Relaxed structures from a DFT study of interstitial F in BaTiO3 (R3m)

They can include metastable forms and reference structures, such as a clean host or a free molecule. Learned potentials proposed many of the starting structures, and made any amorphous part.

A periodic cell (Ba26FO78Ti26, charge +2, atomic moments summing to 0.9 μB), relaxed in r2SCAN:
131
Lattice="-2.8399 11.4772 -4.6628 -8.5196 -1.6396 -9.3255 -5.6797 6.5584 9.3255" pbc="T T T"
Ba -11.353 9.839 -13.974
O -9.892 4.084 -11.58
O -9.981 9.03 -11.549
Ti -11.378 9.853 -10.562
Ba -8.535 8.196 -9.316
O -8.521 3.246 -9.207
O -10.003 5.736 -9.223
O -11.386 8.151 -9.221
O -12.808 10.678 -9.226
O -9.929 10.671 -9.22
O -7.134 10.666 -9.218
O -14.204 13.098 -9.208
Ti -8.514 1.621 -8.227
Ti -11.366 6.565 -8.215
Ti -8.53 11.475 -8.239
Ba -8.541 4.92 -6.982
Ba -11.368 9.843 -6.99
Ba -5.69 9.837 -6.997
O -8.522 -0.023 -6.886
O -9.962 2.471 -6.856
O -7.066 2.473 -6.873
O -11.375 4.885 -6.878
O -5.685 4.876 -6.894
O -12.799 7.367 -6.907
O -9.946 7.384 -6.905
O -7.158 7.402 -6.912
O -8.542 9.812 -6.892
O -12.757 12.316 -6.892
O -9.964 12.319 -6.888
Ti -11.375 3.275 -5.862
Ti -5.729 3.301 -5.868
Ti -8.55 8.213 -5.91
Ti -11.371 13.113 -5.907
Ba -5.744 6.588 -4.782
Ba -14.176 11.487 -4.663
Ba -8.539 11.466 -4.664
Ba -8.529 1.642 -4.644
O -5.68 1.617 -4.557
O -4.203 4.101 -4.578
O -8.52 6.53 -4.552
Ba -11.364 6.552 -4.644
O -12.742 9.025 -4.569
O -9.964 9.025 -4.563
O -7.085 9.049 -4.558
O -11.357 11.451 -4.559
O -5.687 11.479 -4.57
O -15.61 13.944 -4.551
O -12.815 13.944 -4.554
O -9.903 4.119 -4.536
O -7.094 4.119 -4.549
O -4.312 9.021 -4.517
O -9.918 13.962 -4.544
Ti -8.533 4.93 -3.553
Ti -11.371 9.831 -3.583
Ti -5.691 9.918 -3.619
Ti -14.214 14.748 -3.565
O -4.707 6.391 -2.422
Ba -5.705 3.235 -2.305
O -2.774 3.201 -2.268
Ba -11.364 3.28 -2.31
Ba -14.176 8.181 -2.311
Ba -8.558 8.203 -2.32
Ba -2.795 8.254 -2.308
Ba -11.388 13.105 -2.317
Ba -5.676 13.128 -2.301
O -4.238 0.832 -2.225
O -8.512 3.258 -2.214
O -12.747 5.751 -2.213
O -9.949 5.753 -2.213
O -7.078 5.787 -2.155
O -11.355 8.17 -2.219
F -5.834 8.382 -2.167
O -12.81 10.666 -2.231
O -9.915 10.685 -2.223
O -7.148 10.719 -2.233
O -4.256 10.677 -2.227
O -14.219 13.085 -2.224
O -8.537 13.132 -2.246
O -12.771 15.584 -2.222
O -3.932 5.337 -2.124
Ti -2.829 1.647 -1.265
Ti -11.366 6.557 -1.234
Ti -8.534 11.444 -1.221
Ti -14.209 11.462 -1.246
Ti -5.885 6.499 -0.803
Ba -11.397 9.849 0.007
Ba -5.692 9.885 0.046
Ba -8.531 14.758 0.035
O -4.301 2.505 0.106
O -1.391 2.466 0.117
O -11.369 4.888 0.114
Ba -8.6 4.879 0.057
O -5.724 4.946 0.141
O -12.796 7.389 0.115
O -9.919 7.405 0.125
O -7.148 7.416 0.139
O -4.308 7.364 0.073
O -8.537 9.828 0.098
O -12.773 12.31 0.1
O -9.978 12.318 0.094
O -7.085 12.327 0.101
O -11.375 14.733 0.097
Ba -2.776 4.873 0.153
Ti -11.379 13.125 1.064
Ti -5.686 13.125 1.092
Ti -5.698 3.163 1.184
Ti -8.643 8.26 1.189
Ba -8.531 11.504 2.31
O -7.136 4.11 2.446
Ba -11.381 6.544 2.36
O -8.536 6.534 2.443
O -9.945 9.024 2.42
O -7.079 9.03 2.428
O -5.671 11.445 2.418
O -7.127 13.948 2.444
O -9.923 13.955 2.434
O -4.243 4.114 2.459
Ba -5.69 6.55 2.46
O -8.524 16.361 2.46
Ti -8.539 4.909 3.427
Ti -5.672 9.831 3.4
Ti -8.514 14.756 3.424
Ba -8.526 8.164 4.679
O -7.035 10.617 4.704
O -7.078 5.745 4.783
O -4.278 5.74 4.792
O -5.673 8.152 4.775
O -8.499 13.057 4.77
Ti -8.402 11.406 5.625
Ti -5.692 6.558 5.782
O -7.107 7.363 7.107

A periodic cell (Ba26FO78Ti26, charge -1), relaxed in r2SCAN:
131
Lattice="-2.8399 11.4772 -4.6628 -8.5196 -1.6396 -9.3255 -5.6797 6.5584 9.3255" pbc="T T T"
O -9.929 4.11 -11.553
O -9.985 9.032 -11.563
Ti -11.37 9.862 -10.554
Ba -8.629 8.135 -9.354
O -8.55 3.241 -9.238
O -9.989 5.74 -9.218
O -11.383 8.168 -9.22
O -12.81 10.666 -9.226
O -9.983 10.699 -9.237
O -14.198 13.086 -9.225
Ti -8.542 1.636 -8.246
Ti -11.381 6.551 -8.235
Ti -8.566 11.558 -8.247
Ba -8.517 4.921 -6.992
Ba -11.353 9.849 -6.991
O -8.553 -0.028 -6.906
O -9.979 2.48 -6.9
O -7.112 2.463 -6.92
O -11.372 4.9 -6.895
O -5.671 4.852 -6.869
O -12.794 7.389 -6.891
O -9.907 7.408 -6.908
O -7.102 7.393 -6.941
O -8.508 9.842 -6.94
O -12.775 12.317 -6.894
O -10.004 12.344 -6.863
Ba -5.604 9.879 -6.834
Ti -8.478 8.219 -5.961
Ti -5.704 3.212 -5.878
Ti -11.36 3.287 -5.907
Ti -11.383 13.137 -5.916
O -4.499 -0.198 -4.788
Ba -8.564 1.662 -4.663
Ba -11.351 6.568 -4.668
Ba -5.676 6.557 -4.667
Ba -14.197 11.476 -4.651
Ba -8.526 11.488 -4.656
O -9.948 4.129 -4.572
O -7.172 4.191 -4.583
O -8.537 6.566 -4.578
O -12.768 9.015 -4.572
O -9.974 9.045 -4.584
O -7.083 9.034 -4.585
O -11.376 11.437 -4.571
Ba -2.857 11.469 -4.647
O -15.593 13.948 -4.559
O -12.815 13.956 -4.564
O -9.929 13.961 -4.557
O -5.885 1.84 -4.495
O -4.219 4.132 -4.545
O -4.281 9.027 -4.541
O -5.693 11.458 -4.549
Ti -8.528 4.947 -3.595
Ti -2.838 4.936 -3.556
Ti -11.346 9.829 -3.595
Ti -14.21 14.75 -3.576
Ti -5.71 9.861 -3.518
Ba -11.375 13.085 -2.363
Ba -11.377 3.281 -2.331
Ba -5.699 3.321 -2.312
Ba -14.207 8.192 -2.328
Ba -8.522 8.203 -2.341
Ba -2.851 8.201 -2.327
O -9.922 10.633 -2.258
Ba -5.704 13.11 -2.321
O -4.26 0.871 -2.221
O -8.547 3.271 -2.237
O -2.844 3.269 -2.22
O -12.769 5.744 -2.235
O -9.982 5.759 -2.237
O -7.091 5.762 -2.238
O -4.286 5.764 -2.232
O -11.37 8.157 -2.243
O -5.685 8.168 -2.231
O -7.099 10.634 -2.249
O -12.821 10.652 -2.239
O -4.251 10.667 -2.228
O -14.208 13.081 -2.235
O -8.545 13.061 -2.203
O -12.75 15.592 -2.235
Ti -11.37 6.547 -1.26
Ti -2.86 1.662 -1.232
Ti -5.7 6.573 -1.24
Ti -14.186 11.458 -1.24
Ti -8.579 11.472 -1.203
O -10.944 14.221 -0.11
Ba -8.536 4.922 -0.008
Ba -2.852 4.923 0.004
Ba -11.368 9.783 0.007
Ba -5.686 9.834 0.01
Ba -8.464 14.746 0.023
O -4.295 2.474 0.111
O -1.427 2.471 0.104
O -11.375 4.882 0.093
O -5.678 4.888 0.094
O -12.842 7.382 0.079
O -9.921 7.367 0.095
O -7.102 7.351 0.089
O -4.248 7.39 0.1
O -8.468 9.718 0.087
O -9.858 12.007 0.144
O -12.772 12.231 0.091
O -7.057 12.291 0.106
F -12.24 15.884 0.366
Ti -5.7 3.3 1.091
Ti -8.515 8.165 1.086
Ti -11.323 13.006 1.087
Ti -5.682 13.109 1.093
Ba -11.405 6.551 2.293
Ba -5.677 6.564 2.337
O -7.103 4.138 2.392
O -4.241 4.115 2.433
O -8.474 6.504 2.394
O -7.063 9.022 2.436
Ba -8.509 11.433 2.364
O -5.667 11.447 2.434
O -9.891 13.916 2.443
O -7.114 13.94 2.44
O -8.513 16.367 2.44
O -9.976 8.98 2.451
Ti -8.493 4.928 3.38
Ti -5.663 9.843 3.427
Ti -8.521 14.73 3.433
Ba -8.49 8.253 4.683
O -7.085 5.745 4.762
O -4.292 5.755 4.76
O -5.68 8.165 4.766
O -7.107 10.692 4.771
O -8.507 13.108 4.769
Ti -5.688 6.548 5.752
O -7.13 7.402 7.106

A periodic cell (Ba12FO36Ti12, charge -1), relaxed in r2SCAN:
61
Lattice="-5.6797 6.5584 -4.6628 2.8399 8.198 4.6628 5.6797 6.5584 -4.6628" pbc="T T T"
O 1.434 13.034 -7.492
O -2.851 9.833 -6.919
O -1.272 12.299 -6.929
O 1.457 17.236 -6.923
F 1.368 11.342 -6.219
Ti 0.219 13.037 -6.072
Ba 0.001 6.559 -4.653
Ba -2.805 11.479 -4.687
O 1.473 13.873 -4.679
O -4.265 9 -4.576
O -1.373 9.031 -4.588
O 1.424 9.04 -4.589
O 4.295 9.024 -4.58
O 4.255 13.946 -4.556
O 2.829 16.34 -4.598
O 2.821 6.503 -4.547
Ba 3.001 11.447 -4.482
O -0.104 11.476 -4.429
Ti 0.041 9.865 -3.599
Ti 2.832 14.71 -3.572
Ti -2.92 4.983 -3.51
Ti 5.732 9.74 -3.533
Ba 2.699 17.877 -2.393
Ba -0.013 3.285 -2.308
Ba 2.865 8.164 -2.315
Ba -2.701 8.304 -2.315
O -2.853 13.092 -2.257
Ba -0.01 13.11 -2.342
Ba 5.667 13.111 -2.319
O -1.429 15.606 -2.253
O 1.364 15.553 -2.334
O 1.409 5.734 -2.246
O -1.443 5.755 -2.213
O 0.03 8.144 -2.229
O 5.603 8.314 -2.219
O -1.438 10.709 -2.183
O 1.44 10.653 -2.223
O 4.213 10.703 -2.18
O 2.814 13.105 -2.25
O 4.243 15.566 -2.249
Ti 5.654 16.419 -1.273
Ti 0.025 6.539 -1.213
Ti -2.861 11.476 -1.249
Ti 2.803 11.461 -1.177
Ti -0.03 16.308 -1.214
O 0.112 14.743 -0.078
Ba 8.408 14.744 -0.106
Ba 5.648 9.797 0.008
Ba -0.007 9.852 0.013
O 0.032 4.9 0.093
O 1.422 7.382 0.075
O 4.185 7.439 0.101
O 2.795 9.854 0.106
O 4.247 12.308 0.1
O 7.04 12.276 0.054
O 1.36 12.356 0.096
O -1.434 12.358 0.158
Ti 2.832 8.18 1.073
Ti 5.643 13.069 1.091
O 0.093 11.361 2.345
O 1.353 8.994 2.396

A periodic cell (Ba12FO36Ti12, charge +2, net moment 1 μB), relaxed in HSE06:
61
Lattice="-5.6797 6.5584 -4.6628 2.8399 8.198 4.6628 5.6797 6.5584 -4.6628" pbc="T T T"
O 2.8 9.899 -6.952
Ba 0.003 9.961 -7.012
O 1.349 12.353 -6.912
Ti -0.066 13.182 -5.953
Ti -3.143 8.163 -5.507
Ba 2.755 11.51 -4.693
O -2.917 6.636 -4.559
Ba 0.012 6.572 -4.556
O 2.797 6.606 -4.601
Ba 5.557 6.564 -4.647
O -1.499 9.058 -4.613
O 1.305 9.091 -4.595
O 4.232 9.101 -4.575
O -0.066 11.461 -4.564
O 1.467 13.992 -4.577
O 2.845 16.374 -4.567
Ti 2.924 14.737 -3.744
Ti -0.074 9.862 -3.644
Ti 5.479 9.964 -3.555
Ba -0.097 13.101 -2.359
Ba 5.666 13.157 -2.36
O 0.979 16.257 -2.426
Ba -0.067 3.33 -2.345
O -1.413 5.8 -2.259
O 1.362 5.836 -2.253
Ba -2.899 8.246 -2.29
O -0.052 8.206 -2.258
Ba 2.767 8.261 -2.342
O 4.212 10.688 -2.284
O 2.872 13.066 -2.273
O 4.292 15.637 -2.268
F 2.664 3.508 -2.189
O 4.248 5.817 -2.227
O 5.631 8.195 -2.232
O -1.505 10.72 -2.239
O 1.414 10.728 -2.245
O 7.09 10.729 -2.221
O -2.88 13.123 -2.201
O 1.702 15.22 -2.163
Ti -0.047 6.599 -1.306
Ti -2.893 11.504 -1.297
Ti 2.734 11.571 -1.28
Ti 5.628 16.399 -1.3
Ba -0.007 9.871 -0.053
Ba 5.574 9.903 -0.126
Ba 2.784 5.021 0.016
O -1.39 7.389 0.034
O 1.339 2.524 0.129
O -0.041 4.915 0.09
O 1.447 7.456 0.109
O 4.216 7.461 0.12
O 2.816 9.855 0.105
O -1.401 12.376 0.11
O 1.355 12.382 0.055
O 4.264 12.379 0.098
O 7.006 12.359 0.149
Ti 2.807 8.263 1.043
Ti 5.618 13.22 1.016
Ti -0.065 13.053 1.129
O 1.341 9.112 2.433
O 4.241 9.121 2.515

A periodic cell (Ba12FO36Ti12, charge +1), relaxed in HSE06:
61
Lattice="-5.6797 6.5584 -4.6628 2.8399 8.198 4.6628 5.6797 6.5584 -4.6628" pbc="T T T"
Ba 0.025 9.964 -6.992
O 2.816 9.893 -6.935
O 1.335 12.369 -6.907
O 1.412 17.272 -6.885
Ti -0.043 13.177 -5.957
Ti -3.087 8.1 -5.635
Ba 5.57 6.56 -4.654
Ba 2.775 11.513 -4.698
Ba -0.005 6.595 -4.633
O 2.798 6.609 -4.598
O 1.342 9.085 -4.579
O 4.268 9.096 -4.566
O -0.056 11.471 -4.56
O 1.443 13.964 -4.627
O 4.242 13.956 -4.589
O 2.819 16.368 -4.561
O -2.922 6.611 -4.547
O -1.46 9.068 -4.54
Ti 2.835 14.746 -3.694
Ti -0.068 9.853 -3.639
Ti 5.553 9.925 -3.58
Ba -0.08 13.089 -2.365
Ba 5.655 13.156 -2.365
O 1.014 16.458 -2.404
Ba -0.07 3.334 -2.347
O -1.424 5.806 -2.253
O 1.34 5.869 -2.253
Ba -2.89 8.243 -2.31
Ba 2.786 8.254 -2.34
O 4.22 10.691 -2.276
O 2.858 13.066 -2.27
O 4.302 15.65 -2.263
F 2.593 3.565 -2.183
O 4.238 5.819 -2.231
O -0.048 8.226 -2.235
O 5.636 8.204 -2.246
O -1.505 10.718 -2.225
O 1.434 10.72 -2.225
O -2.894 13.106 -2.207
O 1.551 15.174 -2.185
Ti -0.054 6.62 -1.301
Ti -2.89 11.497 -1.288
Ti 2.791 11.534 -1.301
Ti 5.626 16.412 -1.304
Ba 5.591 9.879 -0.063
Ba 2.795 5.009 0.009
Ba -0.028 9.868 -0.043
O 1.383 2.509 0.075
O -0.025 4.907 0.094
O 1.429 7.453 0.112
O 4.194 7.457 0.124
O 2.813 9.854 0.115
O -1.407 12.365 0.115
O 1.35 12.383 0.078
O 4.255 12.385 0.096
O 6.999 12.36 0.146
Ti 5.622 13.229 1.014
Ti 2.8 8.258 1.053
Ti -0.035 13.069 1.09
O 1.348 9.106 2.433
O 4.207 9.066 2.509

A periodic cell (Ba12FO36Ti12, net moment 1 μB), relaxed in HSE06:
61
Lattice="-5.6797 6.5584 -4.6628 2.8399 8.198 4.6628 5.6797 6.5584 -4.6628" pbc="T T T"
O -2.814 9.804 -6.891
O 2.808 9.801 -6.871
Ba 0.01 9.878 -6.943
O 1.351 12.325 -6.876
O -1.435 12.357 -6.818
Ti -2.811 8.293 -5.863
Ti -0.05 13.177 -5.919
Ba 2.764 11.536 -4.657
Ba 0.012 6.585 -4.631
Ba 5.669 6.587 -4.622
O -1.464 9.028 -4.559
O 4.186 9.024 -4.577
O -2.83 6.479 -4.545
O 2.805 6.563 -4.519
O 1.315 9.069 -4.506
O -0.046 11.431 -4.488
O 1.422 13.981 -4.529
O 4.18 13.984 -4.514
O 2.816 16.404 -4.518
O 1.453 19.026 -4.371
Ti -0.033 9.844 -3.566
Ti 5.447 9.927 -3.552
Ti 2.796 14.838 -3.559
Ti -2.737 5.01 -3.487
O -4.095 9.854 -3.386
O -1.405 15.512 -2.367
Ba 0.002 3.325 -2.332
O -1.482 5.712 -2.273
Ba 2.79 8.218 -2.295
O 4.235 10.658 -2.253
Ba 0.033 13.165 -2.312
Ba 5.632 13.223 -2.307
O 1.333 5.773 -2.188
Ba -2.803 8.127 -2.223
O -0.057 8.17 -2.194
O 5.584 8.166 -2.193
O -1.511 10.703 -2.161
O 1.435 10.689 -2.184
O -2.835 13.115 -2.186
O 2.831 13.058 -2.18
O 1.404 15.57 -2.227
O 4.262 15.613 -2.188
F 6.916 11.105 -1.673
Ti 5.692 16.42 -1.253
Ti 2.779 11.521 -1.211
Ti 0.083 6.618 -1.133
Ti -2.649 11.628 -1.086
O 1.274 2.206 -0.326
Ba 2.851 5.017 0.011
Ba 0.014 9.842 0.042
O -0.144 4.924 0.088
O 1.348 7.359 0.074
O 4.193 7.394 0.105
O 2.82 9.789 0.115
Ba 5.648 9.851 0.089
O -1.419 12.303 0.105
O 1.403 12.293 0.102
O 4.312 12.316 0.114
Ti 5.694 13.155 1.093
Ti 2.95 8.265 1.168
O 1.364 9.051 2.442

A periodic cell (Ba12FO36Ti12, charge -1), relaxed in HSE06:
61
Lattice="-5.6797 6.5584 -4.6628 2.8399 8.198 4.6628 5.6797 6.5584 -4.6628" pbc="T T T"
Ba -0.029 9.855 -6.996
O 2.793 9.83 -6.891
O 1.405 12.348 -6.865
O -1.343 12.457 -6.864
O 0.068 14.835 -6.856
O -2.903 9.785 -6.835
Ti 0.074 13.18 -5.914
Ti 2.916 8.306 -5.796
O 4.135 8.974 -4.655
O 2.723 16.397 -4.665
O 2.749 6.553 -4.581
O 1.353 9.048 -4.56
O 0.005 11.457 -4.558
Ba 2.877 11.493 -4.62
O 4.169 13.982 -4.559
O -2.834 6.528 -4.536
O -1.399 9.061 -4.517
O 1.379 13.948 -4.539
Ba -0.112 16.327 -4.476
O 1.387 18.993 -4.355
Ti -0.008 9.879 -3.59
Ti 2.832 14.839 -3.567
Ti 6.022 9.906 -3.428
O -3.564 10.26 -2.873
Ba 5.558 13.327 -2.361
Ba -0.02 3.301 -2.281
Ba -2.729 8.031 -2.298
Ba 2.871 8.248 -2.348
Ba -0.024 13.116 -2.316
O 4.096 15.612 -2.332
O 1.412 5.769 -2.202
O 0.018 8.137 -2.208
O 4.062 10.648 -2.246
O 1.4 10.671 -2.208
O -2.938 12.977 -2.217
O 2.779 13.093 -2.22
O -1.441 15.54 -2.2
O 1.318 15.616 -2.217
O -1.324 5.711 -2.148
O -1.308 10.736 -2.133
F 6.335 11.165 -1.599
Ti -2.904 11.323 -1.429
Ti 0.057 6.575 -1.259
Ti 2.815 11.483 -1.282
Ti -0.074 16.384 -1.209
Ba 2.938 5.021 -0.128
O 1.234 2.339 -0.019
Ba -0.026 9.871 0.021
Ba 8.48 14.721 0.007
Ba 2.803 14.782 -0.028
O 1.402 7.407 0.111
O 1.368 12.315 0.135
O 4.249 12.323 0.115
O 0.07 4.847 0.216
O 4.17 7.433 0.15
O 2.784 9.803 0.155
O -1.383 12.34 0.151
Ti 5.623 13.137 1.044
Ti 2.777 8.225 1.085
Ti -0.026 13.067 1.065
O 1.333 9.032 2.429

A periodic cell (Ba12FO36Ti12, net moment 1 μB), relaxed in HSE06:
61
Lattice="-5.6797 6.5584 -4.6628 2.8399 8.198 4.6628 5.6797 6.5584 -4.6628" pbc="T T T"
Ba 0.011 9.973 -6.973
O 1.428 12.33 -6.985
O -1.42 12.359 -6.9
O -0.027 14.746 -6.929
O 1.413 17.27 -6.893
Ti -0.144 13.25 -5.852
Ti -3.108 8.12 -5.631
Ba 2.751 11.524 -4.66
O 1.481 13.95 -4.663
O -2.901 6.646 -4.599
Ba -0.028 6.594 -4.636
O 2.804 6.576 -4.58
Ba 5.569 6.571 -4.624
O 1.31 9.085 -4.567
O 4.241 9.076 -4.605
O -0.046 11.477 -4.56
O 4.273 13.948 -4.611
O -1.375 13.963 -4.63
O 2.824 16.366 -4.576
O -1.468 9.095 -4.525
Ti 2.88 14.762 -3.689
Ti -0.08 9.867 -3.614
Ti 5.497 9.956 -3.534
Ti -2.998 4.9 -3.432
Ba 5.638 13.154 -2.355
O 1.053 16.411 -2.377
O -2.85 3.409 -2.343
Ba -0.095 3.354 -2.329
O -1.403 5.823 -2.274
O 1.353 5.852 -2.254
Ba -2.916 8.246 -2.313
Ba 2.763 8.272 -2.299
O 4.27 10.646 -2.32
O 2.894 13.038 -2.292
Ba -0.105 13.105 -2.344
O 4.292 15.627 -2.305
F 2.622 3.547 -2.193
O -0.045 8.232 -2.228
O -1.503 10.715 -2.217
O 1.425 10.711 -2.229
O -2.881 13.096 -2.224
O 1.582 15.11 -2.228
Ti -0.051 6.627 -1.298
Ti -2.892 11.506 -1.278
Ti 2.674 11.594 -1.198
Ti 5.579 16.417 -1.191
Ba 2.773 5.018 0.025
Ba -0.048 9.9 -0.003
Ba 5.586 9.888 -0.049
O 1.429 12.357 -0.004
O 1.376 2.51 0.053
O -0.033 4.909 0.082
O 1.453 7.441 0.088
O 2.841 9.847 0.079
O 7.011 12.346 0.146
O -1.415 12.37 0.082
O 4.268 12.371 0.1
Ti 5.619 13.227 1.026
Ti 2.69 8.335 1.158
O 1.453 9.04 2.325
O 4.211 9.059 2.458

A periodic cell (Ba12FO36Ti12, charge +3), relaxed in HSE06:
61
Lattice="-5.6797 6.5584 -4.6628 2.8399 8.198 4.6628 5.6797 6.5584 -4.6628" pbc="T T T"
Ba -0.033 9.9 -6.993
O 2.816 9.881 -6.954
O 1.327 12.316 -6.887
Ti -0.061 13.16 -5.96
Ti -2.93 8.239 -5.247
Ba 2.771 11.518 -4.706
Ba 0.025 6.577 -4.6
O 2.817 6.607 -4.617
Ba 5.589 6.562 -4.606
O -1.468 9.075 -4.573
O 1.326 9.093 -4.575
O 4.247 9.091 -4.598
O 1.422 13.974 -4.591
O 4.212 13.963 -4.602
O -0.067 11.447 -4.546
O 2.763 16.376 -4.506
O -2.926 6.651 -4.449
Ti 2.83 14.732 -3.687
Ti 0.065 9.905 -3.555
Ti 5.473 9.965 -3.582
O 0.632 16.203 -2.465
Ba -0.034 3.344 -2.368
Ba 2.789 8.238 -2.368
Ba -0.084 13.059 -2.365
Ba 5.626 13.155 -2.365
O -1.432 5.777 -2.259
O 4.248 5.816 -2.263
O 1.328 5.854 -2.283
O -0.079 8.218 -2.26
O 5.639 8.185 -2.259
O 1.384 10.698 -2.255
O 4.183 10.697 -2.323
O 7.102 10.774 -2.251
O -0.754 15.765 -2.328
F 2.692 3.61 -2.191
Ba -2.902 8.264 -2.171
O -1.537 10.738 -2.195
O 2.831 13.072 -2.244
O 4.325 15.639 -2.246
O 1.512 15.193 -2.144
Ti -0.067 6.598 -1.336
Ti -2.905 11.554 -1.291
Ti 5.677 16.381 -1.307
Ti 2.744 11.576 -1.249
Ba 5.564 9.898 -0.238
Ba 2.799 5.023 0.013
O 1.367 7.426 0.05
Ba -0.064 9.876 -0.037
O 1.342 2.509 0.098
O -0.041 4.908 0.067
O 4.152 7.433 0.088
O 2.803 9.832 0.108
O -1.416 12.384 0.121
O 1.351 12.363 0.053
O 4.25 12.363 0.066
O 7.004 12.37 0.123
Ti 2.691 8.179 0.952
Ti 5.636 13.218 1.002
Ti -0.061 13.025 1.156
O 2.822 6.65 2.438
O 1.436 9.103 2.424

A periodic cell (Ba12FO36Ti12, charge +3), relaxed in DD-RSH-CAM:
61
Lattice="-5.6797 6.5584 -4.6628 2.8399 8.198 4.6628 5.6797 6.5584 -4.6628" pbc="T T T"
Ba -0.026 9.908 -6.997
O 2.819 9.877 -6.956
O 1.317 12.325 -6.881
Ti -0.06 13.16 -5.963
Ti -2.922 8.23 -5.223
Ba 2.772 11.517 -4.714
Ba 0.029 6.576 -4.607
O 2.817 6.612 -4.625
Ba 5.585 6.555 -4.601
O -1.474 9.077 -4.555
O 1.315 9.1 -4.57
O 4.252 9.088 -4.596
O 1.423 13.97 -4.596
O 4.205 13.959 -4.607
O -0.073 11.443 -4.541
O 2.759 16.36 -4.499
O -2.921 6.644 -4.444
Ti 2.828 14.726 -3.688
Ti 0.06 9.904 -3.558
Ti 5.475 9.957 -3.583
Ba -0.03 3.35 -2.37
Ba 2.787 8.234 -2.375
Ba -0.088 13.056 -2.368
Ba 5.62 13.146 -2.375
O 0.671 16.224 -2.427
O -1.433 5.773 -2.261
O 4.248 5.828 -2.265
O 1.317 5.858 -2.288
O -0.083 8.215 -2.259
O 5.637 8.186 -2.252
O 1.384 10.699 -2.253
O 4.18 10.693 -2.318
O -0.692 15.801 -2.311
F 2.702 3.635 -2.225
Ba -2.903 8.269 -2.16
O -1.545 10.745 -2.187
O 7.101 10.778 -2.238
O 2.824 13.062 -2.245
O 1.519 15.189 -2.159
O 4.337 15.639 -2.243
Ti -0.073 6.604 -1.34
Ti -2.908 11.564 -1.3
Ti 2.747 11.563 -1.266
Ti 5.685 16.374 -1.311
Ba 5.567 9.899 -0.225
Ba 2.794 5.02 0.004
O 1.357 7.42 0.039
Ba -0.077 9.877 -0.041
O 1.346 2.504 0.102
O -0.044 4.891 0.074
O 4.138 7.439 0.101
O 2.797 9.82 0.114
O -1.412 12.39 0.126
O 1.348 12.359 0.057
O 4.255 12.37 0.062
O 7.004 12.38 0.116
Ti 2.666 8.172 0.945
Ti 5.635 13.221 0.993
Ti -0.045 13.019 1.153
O 2.812 6.649 2.427
O 1.429 9.098 2.418

A periodic cell (Ba12FO36Ti12, charge +2, net moment 1 μB), relaxed in DD-RSH-CAM:
61
Lattice="-5.6797 6.5584 -4.6628 2.8399 8.198 4.6628 5.6797 6.5584 -4.6628" pbc="T T T"
O 2.799 9.904 -6.958
Ba 0.02 9.985 -7.029
O 1.324 12.37 -6.898
O 1.423 17.29 -6.871
Ti -0.069 13.185 -5.959
Ti -3.169 8.148 -5.514
Ba 2.743 11.504 -4.698
O -2.923 6.645 -4.559
Ba 0.006 6.568 -4.583
O 2.787 6.611 -4.609
Ba 5.547 6.554 -4.647
O -1.498 9.068 -4.595
O 1.293 9.088 -4.602
O 4.234 9.108 -4.563
O -0.075 11.457 -4.563
O 1.485 13.991 -4.577
O 2.847 16.362 -4.561
Ti -0.101 9.85 -3.662
Ti 2.938 14.73 -3.743
Ti 5.484 9.954 -3.557
Ba -0.095 13.075 -2.361
Ba 5.679 13.149 -2.365
O 1.028 16.291 -2.367
Ba -0.072 3.329 -2.345
O -1.419 5.803 -2.263
O 1.349 5.837 -2.264
Ba -2.912 8.245 -2.287
O -0.055 8.199 -2.265
Ba 2.76 8.262 -2.346
O 4.222 10.691 -2.271
O 2.887 13.066 -2.272
O 4.289 15.638 -2.271
F 2.665 3.518 -2.207
O 4.24 5.832 -2.228
O 5.625 8.205 -2.225
O -1.502 10.715 -2.238
O 1.447 10.739 -2.223
O -2.874 13.111 -2.201
O 1.648 15.186 -2.202
Ti -0.061 6.603 -1.318
Ti -2.882 11.5 -1.298
Ti 2.774 11.559 -1.295
Ti 5.619 16.388 -1.3
Ba 0 9.87 -0.06
Ba 5.595 9.901 -0.103
Ba 2.775 5.026 0.004
O -1.383 7.389 0.025
O 1.334 2.525 0.129
O -0.045 4.906 0.095
O 1.458 7.463 0.108
O 4.217 7.466 0.131
O 2.826 9.851 0.117
O -1.396 12.378 0.109
O 1.345 12.394 0.071
O 4.266 12.384 0.102
O 6.994 12.372 0.153
Ti 2.812 8.258 1.04
Ti 5.608 13.226 1.019
Ti -0.041 13.039 1.118
O 1.33 9.115 2.439
O 4.243 9.126 2.524

A periodic cell (Ba12FO36Ti12, charge +1), relaxed in DD-RSH-CAM:
61
Lattice="-5.6797 6.5584 -4.6628 2.8399 8.198 4.6628 5.6797 6.5584 -4.6628" pbc="T T T"
Ba 0.017 9.956 -7.002
O 2.815 9.895 -6.936
O 1.327 12.366 -6.905
O 1.415 17.273 -6.88
Ti -0.039 13.177 -5.96
Ti -3.105 8.097 -5.617
Ba 5.568 6.562 -4.652
Ba 2.775 11.508 -4.698
O -2.922 6.612 -4.557
Ba -0.005 6.591 -4.642
O 2.797 6.612 -4.6
O 1.326 9.086 -4.584
O 4.268 9.1 -4.56
O -0.059 11.459 -4.558
O 1.454 13.959 -4.633
O 4.248 13.954 -4.603
O 2.816 16.357 -4.562
O -1.464 9.071 -4.53
Ti 2.841 14.74 -3.702
Ti -0.074 9.849 -3.639
Ti 5.545 9.927 -3.573
Ba -0.073 13.087 -2.375
Ba 5.661 13.157 -2.376
O 1.007 16.439 -2.375
Ba -0.07 3.338 -2.348
O -1.422 5.81 -2.253
O 1.335 5.867 -2.253
Ba -2.897 8.243 -2.312
Ba 2.781 8.256 -2.342
O 4.22 10.692 -2.265
O 2.863 13.057 -2.273
O 4.314 15.652 -2.262
F 2.607 3.58 -2.211
O 4.241 5.828 -2.23
O -0.051 8.219 -2.236
O 5.636 8.2 -2.239
O -1.507 10.72 -2.217
O 1.442 10.722 -2.218
O -2.89 13.101 -2.202
O 1.569 15.167 -2.207
Ti -0.057 6.62 -1.307
Ti -2.89 11.497 -1.296
Ti 2.795 11.533 -1.304
Ti 5.628 16.41 -1.308
Ba 5.604 9.879 -0.055
Ba 2.792 5.014 0.008
Ba -0.023 9.864 -0.038
O 1.377 2.517 0.077
O -0.028 4.898 0.102
O 1.438 7.461 0.114
O 4.195 7.463 0.129
O 2.822 9.853 0.119
O -1.403 12.366 0.115
O 1.336 12.389 0.083
O 4.257 12.39 0.091
O 6.99 12.374 0.147
Ti 5.615 13.232 1.01
Ti 2.804 8.261 1.051
Ti -0.039 13.065 1.094
O 1.349 9.11 2.436
O 4.203 9.073 2.519
